Relaxed structures: Zn2SSe

The amount of P in Zn2SSe was varied, by putting it in place of one S atom (site 2 of 2) in cells of 32 and 16 atoms. In each cell the atoms and the lattice relaxed.

P substituting for S (site 2 of 2) in Zn2SSe (P3m1), 12.5% P, relaxed in LDA (VASP):
{"group": "P3m1", "cell": {"a": 7.671, "c": 12.653}, "sites": [["P", "1a", 0, 0, 0.6917], ["S", "1b", "1/3", "2/3", 0.933], ["S", "3d", 0.3348, 0.1674, 0.9338], ["S", "3d", 0.5004, 0.0009, 0.6935], ["Se", "1a", 0, 0, 0.1801], ["Se", "1c", "2/3", "1/3", 0.442], ["Se", "3d", 0.1669, 0.3338, 0.4397], ["Se", "3d", 0.5003, 0.0005, 0.1806], ["Zn", "1a", 0, 0, 0.5148], ["Zn", "1a", 0, 0, 0.9877], ["Zn", "1b", "1/3", "2/3", 0.7493], ["Zn", "1c", "2/3", "1/3", 0.2515], ["Zn", "3d", 0.0011, 0.5006, 0.5134], ["Zn", "3d", 0.167, 0.3339, 0.2501], ["Zn", "3d", 0.3264, 0.1632, 0.7498], ["Zn", "3d", 0.5002, 0.0003, 0.989]]}

P substituting for S (site 2 of 2) in Zn2SSe (P3m1), 25% P, relaxed in LDA (VASP):
16
Lattice="3.8203 0 0 -1.9101 3.3085 0 0 0 25.516" pbc="T T T"
Se 0 2.206 2.251
Zn 1.91 1.103 3.162
Se 1.91 1.103 5.547
Zn 0 2.206 6.528
P 0 2.206 8.803
Zn 0 0 9.637
S 0 0 11.968
Zn 0 2.206 12.667
Se 0 2.206 15.103
Zn 1.91 1.103 15.992
Se 1.91 1.103 18.403
Zn 0 2.206 19.303
S 0 2.206 21.589
Zn 0 0 22.325
S 0 0 24.629
Zn 0 2.206 25.357
